Crystal record: Y2ScWHf3N8 (C2/m)

Y2ScWHf3N8 was derived from Sc3CrHf3N8 (R-3m) by replacing Cr by W, then replacing 66.7% of the Sc by Y in an ordered pattern.

We optimised the atoms and lattice with plane-wave r2SCAN in VASP, keeping the symmetry. For comparison we relaxed it with the machine-learned potential MACE-MPA-0.

Computing times, on virtual CPUs of a shared Intel Xeon server
Method | k-points | One run
r2SCAN (VASP) | 6×6×6 | 2.9 min on 12 CPUs
OFR2 (VASP) | 6×6×6 | 2.8 min on 8 CPUs
MACE-MPA-0 | n/a | under 1 s on 1 CPU
One run is the wall time to compute the 15-atom cell from scratch, at fixed geometry with those k-points, plus any analysis of its bands, orbitals and charges, which differs between methods.

The density of states is a broadened average over interpolated bands, and can be 20% or more from the value at the Fermi level itself. The k-mesh alone can make changes of about 3% in the density of states, so its trend here is hardly resolved.

The crystal is monoclinic (C2/m). Its primitive cell in fractional coordinates:
a, b, c = 6.54, 6.54, 6.52 Å; α, β, γ = 58.47°, 58.47°, 58.8°
N 0.2532 0.2532 0.262
N 0.7468 0.7468 0.738
N 0.2275 0.7561 0.235
N 0.7725 0.2439 0.765
N 0.2297 0.2297 0.753
N 0.7703 0.7703 0.247
N 0.7561 0.2275 0.235
N 0.2439 0.7725 0.765
Sc 0 0 0.5
Y 0.5 0 0
Y 0 0.5 0
W 0 0 0
Hf 0.5 0.5 0
Hf 0 0.5 0.5
Hf 0.5 0 0.5

At 0 K, MACE-MPA-0 finds no imaginary vibration at the zone centre. Its r2SCAN energy of mixing from Sc3WHf3N8 and Y3WHf3N8 in the R-3m structure is +16 meV/atom.

Property | r2SCAN | MACE-MPA-0
Formation energy (eV/atom) | −1.754 | −1.565
Volume per atom (Å³) | 12.72 | 12.80
Bulk modulus (GPa) | n/a | 203
Density of states within 0.4 eV of E_F (states/eV per atom) | 0.30 | n/a

It has no band gap in r2SCAN.